In5Cl3I2 (C2/m)

The starting structure is a calculated one from the Alexandria database (agm005597168).

HSE06: hybrid DFT (VASP), gave the structure
r2SCAN: meta-GGA DFT (VASP), relaxed for itself
PET-OMat-S: machine-learned potential, relaxed for itself
PBEsol: plane-wave DFT (GPAW), relaxed for itself

Computing times, on virtual CPUs of a shared Intel Xeon server
Method | k-points | One run
HSE06 (VASP) | 3×3×3 | not given
PBEsol (GPAW) | 5×5×5 | 10 min on 2 CPUs
r2SCAN (VASP) | 5×5×5 | not given
PET-OMat-S | n/a | under 1 s on 1 CPU
One run is the wall time to compute the 10-atom cell from scratch, at fixed geometry with those k-points, plus any analysis of its bands, orbitals and charges, which differs between methods. Semilocal runs correct the energies, forces and stresses of HSE06 (VASP) for a coarse k-mesh, and a single run's time leaves them out.

Spin-orbit coupling is left out of the properties listed below, though the crystal holds I. The formation energy's elemental references include the I2 molecule. The HSE06 k-mesh is coarse, which can put its gap about 0.1 eV off.

Monoclinic, C2/m (No. 12), with a = 16.578 Å, b = 4.755 Å, c = 11.830 Å, β = 125.8°
Cl 2d (0, 1/2, 1/2), 4i (0.1160, 0, 0.8573)
In 2a (0, 0, 0), 4i (0.0891, 0, 0.4134), 4i (0.2993, 0, 0.2011)
I 4i (0.6486, 0, 0.2588)

Property | HSE06 | r2SCAN | PET-OMat-S | PBEsol
Band gap (eV) | 1.85 | 1.36 | n/a | 0.63
Formation energy (eV/atom) | −0.711 | −0.788 | −0.804 | −0.668
Volume per atom (Å³) | 37.79 | 36.22 | 38.02 | 33.24
Bulk modulus (GPa) | n/a | n/a | 13 | 14
Harmonic-mean electron mass (m_e) | n/a | 0.298 | n/a | 0.231
Harmonic-mean hole mass (m_e) | n/a | 0.37 | n/a | 0.28
Shear modulus (GPa) | n/a | n/a | 4 | 4
Debye temperature from elasticity (K) | n/a | n/a | 97 | 93
Highest TO phonon at Γ (cm⁻¹) | n/a | n/a | 115 | 123

In HSE06 the gap is indirect.

At 0 K, PBEsol finds a vibration that is very soft or unstable.